Computed properties of AgCuIn4 (C2/m)

This crystal was modelled from PdCuZn4 (C2/m) by replacing Pd by Ag, then replacing Zn by In.

How was it computed?
We optimised the atoms and lattice with plane-wave r2SCAN in our DFT code, keeping the symmetry. We then ran the hybrid HISS (our DFT code) on the result. For comparison we relaxed it with PBEsol (our DFT code) and the machine-learned potential PET-OMat-S.

Computing times, on virtual CPUs of a shared AMD EPYC server
Method | k-points | One run
r2SCAN (our DFT code) | 11×11×7 | 2.6 min on 1 CPU
r2SCAN (GPAW) | 11×11×7 | not given
PBEsol (our DFT code) | 11×11×7 | 90 s on 1 CPU
mBEEF (VASP) | 11×11×7 | not given
r2SCAN+SOC (our DFT code) | 11×11×7 | 85 s on 6 CPUs
HISS (our DFT code) | 9×9×6 | 72 s on 8 CPUs
HSE06 (our DFT code) | 9×9×6 | 61 s on 8 CPUs
PET-OMat-S | n/a | under 1 s on 1 CPU
One run is the wall time to compute the 6-atom cell from scratch, at fixed geometry with those k-points, plus any analysis of its bands, orbitals and charges, which differs between methods.

The cell's proportions changed by 72% as it relaxed. To within 0.02 Å, the relaxed crystal has the higher symmetry Immm. A machine-learned potential finds that this structure, once disturbed, distorts and gains at least 26 meV per atom. In a test of crystals so near a higher symmetry, about one in twenty had stopped over 1 meV per atom short of its minimum. HISS tends to make a metal's bands too wide and its moments too large, so a GGA is often nearer to measurement. HISS is a doubly range-separated hybrid on PBE, with exact exchange only at middle range. The density of states is a broadened average over interpolated bands, and can be 20% or more from the value at the Fermi level itself.

Where are the atoms?
The crystal is monoclinic (C2/m). Its primitive cell in extended XYZ format, in Å:
6
Lattice="-1.6183 -2.1744 6.7201 1.6183 -2.1744 6.7201 0 6.1624 -0.8785" pbc="T T T"
Cu 0 3.081 -0.439
In 0 -0.84 4.677
In 0 2.653 7.884
In 0 2.131 4.255
In 0 -0.318 8.307
Ag 0 0 0

What is known of its stability?
At 0 K, PBEsol finds almost no stiffness against one strain.

What does the calculation predict?
Formation energy (eV/atom): r2SCAN gives 0.015, PBEsol gives 0.026, PET-OMat-S gives 0.035
Volume per atom (Å³): r2SCAN gives 21.31, PBEsol gives 20.78, PET-OMat-S gives 22.17
Density of states at E_F (states/eV per atom): r2SCAN gives 0.35, PBEsol gives 0.36, HISS gives 0.28
Highest phonon at Γ (cm⁻¹): PBEsol gives 160, PET-OMat-S gives 142

It has no band gap in r2SCAN. It has none in HISS or HSE06 either.